Crystal record: Ge3Se2Te (C2/c)

This crystal was modelled from Pb3Se2Te (C2/c) by replacing Pb by Ge.

Method
Our DFT code relaxed the cell in r2SCAN, with our DFT code's soft PAW datasets, plane waves to 500 eV, Gaussian smearing of 0.02 eV. That geometry also served for the hybrid HSE06 (VASP). A copy was also relaxed with PBEsol (our DFT code).

Computing times, on virtual CPUs of a shared AMD EPYC server
Method | k-points | One run
r2SCAN (our DFT code) | 5×5×4 | 67 s on 1 CPU
r2SCAN (VASP) | 5×5×4 | not given
PBEsol (our DFT code) | 5×5×4 | 52 s on 1 CPU
TASK (VASP) | 5×5×4 | not given
PBEsol0 (VASP) | 3×3×3 | not given
HSE06 (VASP) | 3×3×3 | not given
One run is the wall time to compute the 12-atom cell from scratch, at fixed geometry with those k-points, plus any analysis of its bands, orbitals and charges, which differs between methods.

A machine-learned potential finds that this structure, once disturbed, distorts and gains at least 30 meV per atom. Spin-orbit coupling is left out of the properties listed below, though the crystal holds Te.

Properties
Property | Method and value
Band gap (eV) | r2SCAN gives 0.25, HSE06 gives 0.45, PBEsol gives 0.00
Formation energy (eV/atom) | r2SCAN gives −0.072, PBEsol gives −0.172
Volume per atom (Å³) | r2SCAN gives 23.86, PBEsol gives 22.91
Bulk modulus (GPa) | PBEsol gives 61
Shear modulus (GPa) | PBEsol gives 45
Debye temperature from elasticity (K) | PBEsol gives 313

The r2SCAN gap is so narrow that the bands may be crossed or inverted. The hybrid PBEsol0 in the program VASP disagrees on the band gap, giving 0.96 eV.

Stability
The polar vibrations of monochalcogenides of Ge, Sn or Pb are sensitive to the pseudopotential, the basis and, with a narrow gap or none, the k-mesh. Under one functional, two programs can differ on them by tens of cm⁻¹, and even on whether the cell is stable, so a difference between methods needn't come from the functional. At 0 K, PBEsol finds it unstable, with imaginary vibration at the zone centre (down to 86i cm⁻¹).

Structure
data_Ge3Se2Te
_symmetry_space_group_name_H-M 'C2/c'
_symmetry_Int_Tables_number 15
_cell_length_a 6.999
_cell_length_b 12.321
_cell_length_c 7.048
_cell_angle_alpha 90
_cell_angle_beta 109.59
_cell_angle_gamma 90
loop_
_atom_site_label
_atom_site_fract_x
_atom_site_fract_y
_atom_site_fract_z
Se1 0 0.7406 0.25
Se2 0 0.0894 0.25
Te1 0 0.4209 0.25
Ge1 0.25 0.75 0
Ge2 0.2441 0.0892 0.0158

Ge has 4 Se at 2.73 to 3.02 and 2 Te at 2.87 to 3.00 Å.